Relaxed structures: UNCl

In UNCl, one N atom in 8 was replaced by C, O or S. All runs used one cell of 24 atoms, in which the atoms and the lattice relaxed.

C substituting for N in UNCl (P4/nmm), 1 in 8, spin-polarized, relaxed in PBEsol:
{"group": "I-4m2", "cell": {"a": 7.624, "c": 13.947}, "sites": [["C", "2a", 0, 0, 0], ["Cl", "8i", 0, 0.2491, 0.6859], ["Cl", "8i", 0, 0.2502, 0.1863], ["N", "2b", 0, 0, 0.5], ["N", "4f", 0, 0.5, 0.5009], ["N", "8g", 0.2499, 0.2499, 0], ["U", "8i", 0, 0.2498, 0.9168], ["U", "8i", 0, 0.2505, 0.4177]]}

O substituting for N in UNCl (P4/nmm), 1 in 8, spin-polarized, relaxed in PBEsol:
{"group": "I-4m2", "cell": {"a": 7.652, "c": 13.877}, "sites": [["Cl", "8i", 0, 0.2482, 0.1859], ["Cl", "8i", 0, 0.2521, 0.6871], ["N", "2b", 0, 0, 0.5], ["N", "4f", 0, 0.5, 0.0014], ["N", "8g", 0.2499, 0.2499, 0.5], ["O", "2a", 0, 0, 0], ["U", "8i", 0, 0.2488, 0.4168], ["U", "8i", 0, 0.2559, 0.9164]]}

S substituting for N in UNCl (P4/nmm), 1 in 8, spin-polarized, relaxed in PBEsol:
{"group": "I-4m2", "cell": {"a": 7.815, "c": 13.723}, "sites": [["Cl", "8i", 0, 0.2478, 0.1891], ["Cl", "8i", 0, 0.2508, 0.6897], ["N", "2b", 0, 0, 0.5], ["N", "4f", 0, 0.5, 0.0069], ["N", "8g", 0.2434, 0.2434, 0.5], ["S", "2a", 0, 0, 0], ["U", "8i", 0, 0.2459, 0.4167], ["U", "8i", 0, 0.2788, 0.9104]]}
